Relaxed structures: Sc3Hf5P8

The amount of Cl in Sc3Hf5P8 was varied, by putting it in place of one P atom (next to 4 Hf and 2 Sc) in cells of 32 and 16 atoms. In each cell the atoms and the lattice relaxed.

Sc3Hf5P8 (R-3m), relaxed in PBEsol:
{"group": "R-3m", "cell": {"a": 7.347, "c": 18.047}, "sites": [["Hf", "3a", 0, 0, 0], ["Hf", "3b", 0, 0, 0.5], ["Hf", "9e", 0, 0.5, 0], ["P", "6c", 0, 0, 0.2503], ["P", "18h", 0.0002, 0.5001, 0.2501], ["Sc", "9d", 0, 0.5, 0.5]]}

Sc3Hf5P8 (R-3m), relaxed in HSE06:
{"group": "R-3m", "cell": {"a": 7.408, "c": 18.191}, "sites": [["Hf", "3a", 0, 0, 0], ["Hf", "3b", 0, 0, 0.5], ["Hf", "9e", 0, 0.5, 0], ["P", "6c", 0, 0, 0.2503], ["P", "18h", 0.0003, 0.5002, 0.2502], ["Sc", "9d", 0, 0.5, 0.5]]}

Sc3Hf5P8 (R-3m), relaxed in HISS:
{"group": "R-3m", "cell": {"a": 7.394, "c": 18.159}, "sites": [["Hf", "3a", 0, 0, 0], ["Hf", "3b", 0, 0, 0.5], ["Hf", "9e", 0, 0.5, 0], ["P", "6c", 0, 0, 0.2504], ["P", "18h", 0.0004, 0.5002, 0.2502], ["Sc", "9d", 0, 0.5, 0.5]]}

Cl substituting for P (next to 4 Hf and 2 Sc) in Sc3Hf5P8 (R-3m), 6.25% Cl, relaxed in r2SCAN:
32
Lattice="3.7192 -6.4412 0.0096 7.4379 -0.0003 0.0096 -3.7031 -2.156 12.1775" pbc="T T T"
Hf 1.874 -3 0.11
Hf 0.221 -0.128 0.094
Hf 3.535 -0.123 0.11
P 3.707 -4.305 1.474
P 7.462 -4.308 1.476
P 5.582 -1.057 1.474
P 1.854 -1.07 1.692
Sc 9.303 -5.371 3.038
Hf 3.715 -2.145 3.007
Sc 5.582 -5.354 3.057
Sc 7.428 -2.158 3.057
P 7.449 -6.454 4.592
P 3.724 -6.444 4.596
P 1.876 -3.224 4.583
P 5.568 -3.215 4.594
Hf 1.875 -7.511 6.112
Hf 5.588 -7.52 6.117
Hf 0.013 -4.301 6.109
Hf 3.723 -4.309 6.112
P 1.844 -5.359 7.537
P 5.581 -5.388 7.632
P 0.019 -2.139 7.622
P 3.721 -2.148 7.618
Hf 3.581 -6.361 9.002
Sc 0.109 -6.398 9.067
Sc 1.877 -3.337 9.067
Sc -1.846 -3.228 9.145
P 1.894 -7.518 10.657
Cl 5.588 -7.52 10.715
P 0.022 -4.307 10.662
P 3.739 -4.322 10.657
Hf 1.882 -5.381 12.165

Cl substituting for P (next to 4 Hf and 2 Sc) in Sc3Hf5P8 (R-3m), 6.25% Cl, relaxed in PBEsol:
32
Lattice="3.6814 -6.377 0.0084 7.3634 0.0003 0.0084 -3.6681 -2.1338 12.0417" pbc="T T T"
Hf 1.852 -2.995 0.092
Hf 0.192 -0.111 0.079
Hf 3.52 -0.107 0.092
P 3.669 -4.266 1.466
P 7.385 -4.264 1.472
P 5.529 -1.045 1.466
P 1.833 -1.058 1.662
Sc 5.526 -5.297 3.022
Sc 9.209 -5.317 3.005
Hf 3.687 -2.128 2.986
Sc 7.351 -2.137 3.022
P 3.687 -6.38 4.531
P 7.373 -6.385 4.531
P 1.853 -3.193 4.522
P 5.518 -3.186 4.535
Hf 1.854 -7.438 6.039
Hf 5.53 -7.444 6.047
Hf 0.009 -4.256 6.033
Hf 3.686 -4.264 6.039
P 1.824 -5.305 7.462
P 0.017 -2.122 7.543
P 3.684 -2.127 7.539
P 5.528 -5.331 7.551
Hf 3.557 -6.305 8.922
Sc 0.1 -6.339 8.973
Sc 1.858 -3.294 8.973
Sc -1.83 -3.195 9.041
P 1.866 -7.446 10.532
P 0.018 -4.262 10.533
P 3.699 -4.271 10.532
Cl 5.526 -7.442 10.606
Hf 1.86 -5.325 12.027

Cl substituting for P (next to 4 Hf and 2 Sc) in Sc3Hf5P8 (R-3m), 6.25% Cl, relaxed in HSE06:
32
Lattice="3.7122 -6.4297 0.0088 7.4244 0 0.0088 -3.6978 -2.1516 12.1595" pbc="T T T"
Hf 1.873 -2.987 0.114
Hf 0.222 -0.128 0.094
Hf 3.524 -0.129 0.114
P 3.698 -4.303 1.474
P 7.449 -4.301 1.479
P 5.575 -1.051 1.474
P 1.84 -1.062 1.7
Sc 9.285 -5.36 3.036
Sc 5.573 -5.343 3.049
Sc 7.413 -2.155 3.049
Hf 3.703 -2.138 2.988
P 3.717 -6.432 4.58
P 7.436 -6.441 4.579
P 1.871 -3.219 4.57
P 5.558 -3.209 4.581
Hf 1.873 -7.495 6.106
Hf 5.577 -7.506 6.107
Hf 0.013 -4.294 6.102
Hf 3.716 -4.304 6.106
P 1.836 -5.347 7.527
P 5.576 -5.378 7.626
P 0.021 -2.14 7.617
P 3.714 -2.144 7.615
Hf 3.576 -6.351 8.984
Sc 0.111 -6.386 9.051
Sc 1.874 -3.333 9.051
Sc -1.843 -3.222 9.13
P 1.888 -7.505 10.634
P 0.022 -4.299 10.636
P 3.731 -4.312 10.634
Cl 5.573 -7.504 10.703
Hf 1.876 -5.369 12.148

Cl substituting for P (next to 4 Hf and 2 Sc) in Sc3Hf5P8 (R-3m), 6.25% Cl, relaxed in HISS:
32
Lattice="3.7058 -6.4178 0.0087 7.4109 -0.0005 0.0087 -3.6912 -2.1471 12.1387" pbc="T T T"
Hf 1.872 -2.976 0.118
Hf 0.227 -0.131 0.095
Hf 3.513 -0.133 0.118
P 3.692 -4.295 1.47
P 7.436 -4.293 1.473
P 5.565 -1.05 1.47
P 1.836 -1.06 1.7
Sc 9.268 -5.351 3.031
Sc 5.564 -5.334 3.043
Sc 7.401 -2.152 3.043
Hf 3.693 -2.132 2.978
P 3.71 -6.42 4.575
P 7.423 -6.43 4.573
P 1.869 -3.213 4.564
P 5.546 -3.202 4.574
Hf 1.87 -7.48 6.097
Hf 5.567 -7.492 6.096
Hf 0.014 -4.287 6.092
Hf 3.708 -4.297 6.097
P 1.832 -5.336 7.512
P 5.566 -5.368 7.612
P 0.021 -2.136 7.603
P 3.706 -2.14 7.601
Sc 0.111 -6.374 9.035
Hf 3.568 -6.338 8.963
Sc 1.87 -3.327 9.035
Sc -1.84 -3.216 9.113
P 1.886 -7.49 10.616
P 0.023 -4.292 10.619
P 3.725 -4.306 10.616
Cl 5.564 -7.491 10.68
Hf 1.872 -5.359 12.129

Cl substituting for P (next to 4 Hf and 2 Sc) in Sc3Hf5P8 (R-3m), 12.5% Cl, relaxed in r2SCAN:
16
Lattice="3.7441 -6.4621 0.0185 7.4684 -0.0114 0.0185 -3.7223 2.1491 6.0942" pbc="T T T"
Hf 1.889 -3.023 0.137
Hf 0.197 -0.114 0.094
Hf 3.562 -0.125 0.137
P 3.741 -4.319 1.501
P 7.489 -4.324 1.514
P 5.611 -1.08 1.501
P 1.823 -1.052 1.614
Hf 3.604 -2.08 2.88
Sc 0.086 -2.127 2.984
Sc 1.885 0.989 2.984
Sc 9.356 -5.402 3.074
P 1.921 -3.237 4.585
Cl 5.598 -3.232 4.631
P 0.016 -0.009 4.593
P 3.764 -0.045 4.585
Hf 1.89 -1.091 6.106

Cl substituting for P (next to 4 Hf and 2 Sc) in Sc3Hf5P8 (R-3m), 12.5% Cl, relaxed in PBEsol:
16
Lattice="3.6925 -6.3859 0.0117 7.3766 -0.0049 0.0117 -3.6801 2.1247 6.0257" pbc="T T T"
Hf 1.863 -3.024 0.106
Hf 0.152 -0.088 0.075
Hf 3.551 -0.102 0.106
P 3.692 -4.268 1.495
P 7.395 -4.269 1.496
P 5.542 -1.064 1.495
P 1.807 -1.043 1.578
Hf 3.583 -2.069 2.882
Sc 9.232 -5.33 3.029
Sc 0.072 -2.107 2.954
Sc 1.861 0.991 2.954
P 1.876 -3.199 4.522
P 0.013 -0.008 4.523
P 3.708 -0.025 4.522
Cl 5.518 -3.186 4.576
Hf 1.859 -1.073 6.033

Cl substituting for P (next to 4 Hf and 2 Sc) in Sc3Hf5P8 (R-3m), 12.5% Cl, relaxed in HSE06:
16
Lattice="3.7394 -6.456 0.0173 7.4608 -0.0105 0.0173 -3.7192 2.1473 6.0885" pbc="T T T"
Hf 1.887 -3.006 0.147
Hf 0.209 -0.121 0.093
Hf 3.547 -0.131 0.147
P 3.735 -4.322 1.496
P 7.481 -4.319 1.518
P 5.611 -1.074 1.496
P 1.812 -1.046 1.626
Hf 3.596 -2.076 2.862
Sc 0.087 -2.125 2.978
Sc 1.884 0.987 2.978
Sc -1.854 1.071 3.034
P 1.923 -3.234 4.572
Cl 5.589 -3.227 4.629
P 0.015 -0.009 4.581
P 3.762 -0.048 4.572
Hf 1.886 -1.089 6.099

Cl substituting for P (next to 4 Hf and 2 Sc) in Sc3Hf5P8 (R-3m), 12.5% Cl, relaxed in HISS:
16
Lattice="3.732 -6.4455 0.0163 7.448 -0.0092 0.0163 -3.7133 2.1439 6.0799" pbc="T T T"
Hf 0.215 -0.124 0.096
Hf 1.884 -2.993 0.151
Hf 3.534 -0.135 0.151
P 3.728 -4.314 1.491
P 7.467 -4.311 1.512
P 5.6 -1.071 1.491
P 1.806 -1.043 1.626
Hf 3.585 -2.07 2.852
Sc 0.088 -2.121 2.972
Sc 1.881 0.984 2.972
Sc -1.851 1.069 3.029
P 1.919 -3.228 4.565
Cl 5.58 -3.222 4.617
P 0.015 -0.009 4.575
P 3.755 -0.048 4.565
Hf 1.882 -1.086 6.089
